Relaxed structures: In2GaAl2Sb5

In In2GaAl2Sb5, one In atom in 6 was replaced by Cd or Sn. All runs used one cell of 30 atoms, in which the atoms and the lattice relaxed.

In2GaAl2Sb5 (Cm), relaxed in r2SCAN (VASP):
{"group": "Cm", "cell": {"a": 7.727, "b": 22.384, "c": 4.464, "beta": 125.25}, "sites": [["Al", "4b", 0.0007, 0.4051, 0.0007], ["Ga", "2a", 0.0025, 0, 0.0026], ["In", "4b", 0.4995, 0.303, 0.9994], ["Sb", "2a", 0.2623, 0.5, 0.2624], ["Sb", "4b", 0.2309, 0.3051, 0.2309], ["Sb", "4b", 0.2615, 0.0943, 0.2615]]}

In2GaAl2Sb5 (Cm), relaxed in PBEsol (VASP):
{"group": "Cm", "cell": {"a": 7.697, "b": 22.285, "c": 4.446, "beta": 125.25}, "sites": [["Al", "4b", 0.4994, 0.0949, 0.9996], ["Ga", "2a", 0.4977, 0.5, 0.9977], ["In", "4b", 0.0005, 0.197, 0.0005], ["Sb", "2a", 0.2368, 0, 0.7369], ["Sb", "4b", 0.2391, 0.4057, 0.7391], ["Sb", "4b", 0.2687, 0.1952, 0.7685]]}

Cd substituting for In in In2GaAl2Sb5 (Cm), 1 in 6, relaxed in r2SCAN (VASP):
30
Lattice="-4.4617 0.0002 -6.3234 -8.8695 0.0002 6.2852 2.2305 11.1998 3.1616" pbc="T T T"
Al -6.671 2.142 -3.178
Sb -8.903 2.119 -1.664
Sb -4.443 2.118 -1.659
Sb -4.447 6.831 -1.472
Ga -8.888 0.003 -0.036
Ga -4.426 0.002 -0.034
In -8.917 4.416 0.002
In -4.421 4.419 0.001
Al -4.432 9.073 -0.022
Sb -11.122 0.019 1.462
Sb -2.209 0.006 1.493
Sb -6.662 9.092 1.489
Sb -2.213 9.08 1.505
Sb -11.16 4.366 1.676
Sb -6.671 4.371 1.692
Sb -2.19 4.361 1.686
Al -11.065 2.141 3.118
Al -6.668 2.119 3.137
In -11.062 6.768 3.117
In -6.685 6.794 3.148
In -2.213 6.758 3.14
Sb -8.878 2.123 4.649
Sb -4.427 11.199 4.636
Sb -4.447 6.826 4.849
Sb -8.89 6.822 4.866
Ga -8.858 0.003 6.234
Cd -8.857 4.407 6.246
Al -8.863 9.081 6.25
Al -4.425 9.074 6.293
Sb -6.658 9.072 7.795

Cd substituting for In in In2GaAl2Sb5 (Cm), 1 in 6, relaxed in PBEsol (VASP):
30
Lattice="-4.4451 0.0003 -6.2994 -8.831 0.0001 6.2575 2.2222 11.1464 3.1494" pbc="T T T"
Al -6.644 2.135 -3.167
Sb -8.868 2.115 -1.658
Sb -4.424 2.11 -1.652
Sb -4.428 6.793 -1.471
Ga -8.852 0.005 -0.043
Ga -4.411 0.003 -0.034
In -8.882 4.396 0.003
In -4.401 4.398 0
Al -4.41 9.029 -0.023
Sb -11.075 0.019 1.449
Sb -6.634 0 1.461
Sb -2.202 0.007 1.482
Sb -6.634 9.047 1.482
Sb -2.202 9.035 1.503
Sb -11.124 4.349 1.659
Sb -2.171 4.345 1.668
Sb -6.643 4.356 1.679
Al -11.015 2.131 3.104
Al -6.641 2.11 3.123
In -11.012 6.733 3.102
In -2.203 6.723 3.127
In -6.658 6.763 3.133
Sb -8.839 2.118 4.639
Sb -8.851 6.776 4.848
Sb -4.429 6.789 4.825
Ga -8.82 0.002 6.212
Cd -8.818 4.382 6.219
Al -8.822 9.036 6.223
Al -4.405 9.032 6.266
Sb -6.628 9.026 7.769

Sn substituting for In in In2GaAl2Sb5 (Cm), 1 in 6, relaxed in r2SCAN (VASP):
30
Lattice="-4.4851 0.0014 -6.3458 -8.9319 0.0013 6.3186 2.2404 11.2439 3.172" pbc="T T T"
Al -6.705 2.116 -3.188
Al -2.268 2.112 -3.184
In -2.27 6.835 -3.18
Ga -2.244 11.229 -3.165
Sb -8.945 2.12 -1.679
Sb -4.482 2.111 -1.656
Sb -4.484 6.867 -1.462
Ga -8.933 0.002 -0.031
In -8.927 4.434 -0.035
In -4.476 4.431 -0.021
Al -4.477 9.114 -0.009
Al 0 9.137 0.01
Sb -6.712 9.126 1.502
Sb -2.24 9.132 1.505
Sb -11.149 4.383 1.707
Sb -6.708 4.384 1.696
Sb -2.248 4.384 1.715
Al -6.689 2.134 3.14
In -6.69 6.815 3.152
In -2.222 6.835 3.168
Ga -2.236 11.238 3.16
Sb -8.948 2.066 4.629
Sb -8.93 11.242 4.652
Sb -4.467 11.244 4.674
Sb -0.001 11.236 4.678
Sb -8.949 6.909 4.834
Sb -4.465 6.867 4.865
Sn -8.918 4.431 6.305
Al -4.457 9.114 6.324
Sb -6.695 9.138 7.828

Sn substituting for In in In2GaAl2Sb5 (Cm), 1 in 6, relaxed in PBEsol (VASP):
30
Lattice="-4.4689 0.0019 -6.3228 -8.9001 0.001 6.296 2.2321 11.1898 3.1597" pbc="T T T"
Al -6.68 2.102 -3.178
Al -2.264 2.101 -3.171
In -2.266 6.802 -3.169
Ga -2.231 11.18 -3.15
Sb -8.911 2.111 -1.671
Sb -4.468 2.101 -1.647
Sb -4.471 6.83 -1.458
Ga -8.899 0.004 -0.029
In -8.893 4.414 -0.042
In -4.464 4.409 -0.022
Al -4.463 9.072 -0.008
Al 0 9.088 0.015
Sb -6.682 0.001 1.493
Sb -6.689 9.082 1.501
Sb -2.234 9.087 1.501
Sb -11.106 4.365 1.694
Sb -6.686 4.369 1.686
Sb -2.248 4.366 1.709
Al -6.663 2.127 3.13
In -6.666 6.782 3.141
Ga -2.226 11.183 3.149
In -2.213 6.803 3.155
Sb -8.915 2.064 4.617
Sb -8.893 11.183 4.632
Sb 0 11.179 4.653
Sb -4.447 6.832 4.842
Sb -8.919 6.863 4.813
Sn -8.891 4.409 6.289
Al -4.44 9.071 6.301
Sb -6.667 9.096 7.804
